Relaxed structures: Cu6PbWSe8

In Cu6PbWSe8, every Se atom was replaced by S or Te. Each began in the structure of Cu6PbWSe8, and the atoms and the lattice relaxed within its symmetry.

Cu6PbWSe8 (F-43m), relaxed in PBEsol (GPAW):
{"group": "F-43m", "cell": {"a": 11.288}, "sites": [["Cu", "24f", 0, 0, 0.2469], ["Pb", "4d", 0.25, 0.25, 0.75], ["Se", "16e", 0.1138, 0.1138, 0.6138], ["Se", "16e", 0.1225, 0.1225, 0.1225], ["W", "4a", 0, 0, 0]]}

Cu6PbWSe8 (F-43m), relaxed in SG4 (VASP):
{"group": "F-43m", "cell": {"a": 11.268}, "sites": [["Cu", "24f", 0, 0, 0.2465], ["Pb", "4d", 0.25, 0.25, 0.75], ["Se", "16e", 0.1133, 0.1133, 0.6133], ["Se", "16e", 0.1228, 0.1228, 0.1228], ["W", "4a", 0, 0, 0]]}

Cu6PbWSe8 (F-43m), relaxed in PBEsol+U (VASP):
{"group": "F-43m", "cell": {"a": 11.294}, "sites": [["Cu", "24f", 0, 0, 0.248], ["Pb", "4d", 0.25, 0.25, 0.75], ["Se", "16e", 0.114, 0.114, 0.614], ["Se", "16e", 0.1213, 0.1213, 0.1213], ["W", "4a", 0, 0, 0]]}

Cu6PbWSe8 (F-43m), relaxed in HSE06 (VASP):
{"group": "F-43m", "cell": {"a": 11.442}, "sites": [["Cu", "24f", 0, 0, 0.248], ["Pb", "4d", 0.25, 0.25, 0.75], ["Se", "16e", 0.1175, 0.1175, 0.6175], ["Se", "16e", 0.1198, 0.1198, 0.1198], ["W", "4a", 0, 0, 0]]}

Cu6PbWS8 (F-43m), relaxed in PBEsol (GPAW):
{"group": "F-43m", "cell": {"a": 10.824}, "sites": [["Cu", "24f", 0, 0, 0.2515], ["Pb", "4d", 0.25, 0.25, 0.75], ["S", "16e", 0.1145, 0.1145, 0.6145], ["S", "16e", 0.1203, 0.1203, 0.1203], ["W", "4a", 0, 0, 0]]}

Cu6PbWS8 (F-43m), relaxed in SG4 (VASP):
{"group": "F-43m", "cell": {"a": 10.797}, "sites": [["Cu", "24f", 0, 0, 0.2512], ["Pb", "4d", 0.25, 0.25, 0.75], ["S", "16e", 0.1142, 0.1142, 0.6142], ["S", "16e", 0.1205, 0.1205, 0.1205], ["W", "4a", 0, 0, 0]]}

Cu6PbWS8 (F-43m), relaxed in PBEsol+U (VASP):
{"group": "F-43m", "cell": {"a": 10.814}, "sites": [["Cu", "24f", 0, 0, 0.2525], ["Pb", "4d", 0.25, 0.25, 0.75], ["S", "16e", 0.1148, 0.1148, 0.6148], ["S", "16e", 0.1194, 0.1194, 0.1194], ["W", "4a", 0, 0, 0]]}

Cu6PbWS8 (F-43m), relaxed in HSE06 (VASP):
{"group": "F-43m", "cell": {"a": 10.967}, "sites": [["Cu", "24f", 0, 0, 0.2524], ["Pb", "4d", 0.25, 0.25, 0.75], ["S", "16e", 0.1177, 0.1177, 0.1177], ["S", "16e", 0.118, 0.118, 0.618], ["W", "4a", 0, 0, 0]]}

Cu6PbWTe8 (F-43m), relaxed in PBEsol (GPAW):
{"group": "F-43m", "cell": {"a": 11.956}, "sites": [["Cu", "24f", 0, 0, 0.2429], ["Pb", "4d", 0.25, 0.25, 0.75], ["Te", "16e", 0.113, 0.113, 0.613], ["Te", "16e", 0.1253, 0.1253, 0.1253], ["W", "4a", 0, 0, 0]]}

Cu6PbWTe8 (F-43m), relaxed in SG4 (VASP):
{"group": "F-43m", "cell": {"a": 11.942}, "sites": [["Cu", "24f", 0, 0, 0.2422], ["Pb", "4d", 0.25, 0.25, 0.75], ["Te", "16e", 0.1126, 0.1126, 0.6126], ["Te", "16e", 0.1257, 0.1257, 0.1257], ["W", "4a", 0, 0, 0]]}

Cu6PbWTe8 (F-43m), relaxed in PBEsol+U (VASP):
{"group": "F-43m", "cell": {"a": 12.0}, "sites": [["Cu", "24f", 0, 0, 0.2438], ["Pb", "4d", 0.25, 0.25, 0.75], ["Te", "16e", 0.1131, 0.1131, 0.6131], ["Te", "16e", 0.124, 0.124, 0.124], ["W", "4a", 0, 0, 0]]}

Cu6PbWS8 (F-43m), held on the lattice of Cu6PbWSe8, relaxed in r2SCAN (VASP):
{"group": "F-43m", "cell": {"a": 11.374}, "sites": [["Cu", "24f", 0, 0, 0.2545], ["Pb", "4d", 0.25, 0.25, 0.75], ["S", "16e", 0.1142, 0.1142, 0.1142], ["S", "16e", 0.1156, 0.1156, 0.6156], ["W", "4a", 0, 0, 0]]}

Cu6PbWS8 (F-43m), held on the lattice of Cu6PbWSe8, relaxed in PBEsol (GPAW):
{"group": "F-43m", "cell": {"a": 11.288}, "sites": [["Cu", "24f", 0, 0, 0.2525], ["Pb", "4d", 0.25, 0.25, 0.75], ["S", "16e", 0.115, 0.115, 0.615], ["S", "16e", 0.1151, 0.1151, 0.1151], ["W", "4a", 0, 0, 0]]}

Cu6PbWS8 (F-43m), held on the lattice of Cu6PbWSe8, relaxed in SG4 (VASP):
{"group": "F-43m", "cell": {"a": 11.268}, "sites": [["Cu", "24f", 0, 0, 0.2519], ["Pb", "4d", 0.25, 0.25, 0.75], ["S", "16e", 0.1148, 0.1148, 0.6148], ["S", "16e", 0.1152, 0.1152, 0.1152], ["W", "4a", 0, 0, 0]]}

Cu6PbWS8 (F-43m), held on the lattice of Cu6PbWSe8, relaxed in PBEsol+U (VASP):
{"group": "F-43m", "cell": {"a": 11.294}, "sites": [["Cu", "24f", 0, 0, 0.2544], ["Pb", "4d", 0.25, 0.25, 0.75], ["S", "16e", 0.1141, 0.1141, 0.1141], ["S", "16e", 0.1162, 0.1162, 0.6162], ["W", "4a", 0, 0, 0]]}

Cu6PbWS8 (F-43m), held on the lattice of Cu6PbWSe8, relaxed in HSE06 (VASP):
{"group": "F-43m", "cell": {"a": 11.443}, "sites": [["Cu", "24f", 0, 0, 0.2523], ["Pb", "4d", 0.25, 0.25, 0.75], ["S", "16e", 0.1126, 0.1126, 0.1126], ["S", "16e", 0.1202, 0.1202, 0.6202], ["W", "4a", 0, 0, 0]]}
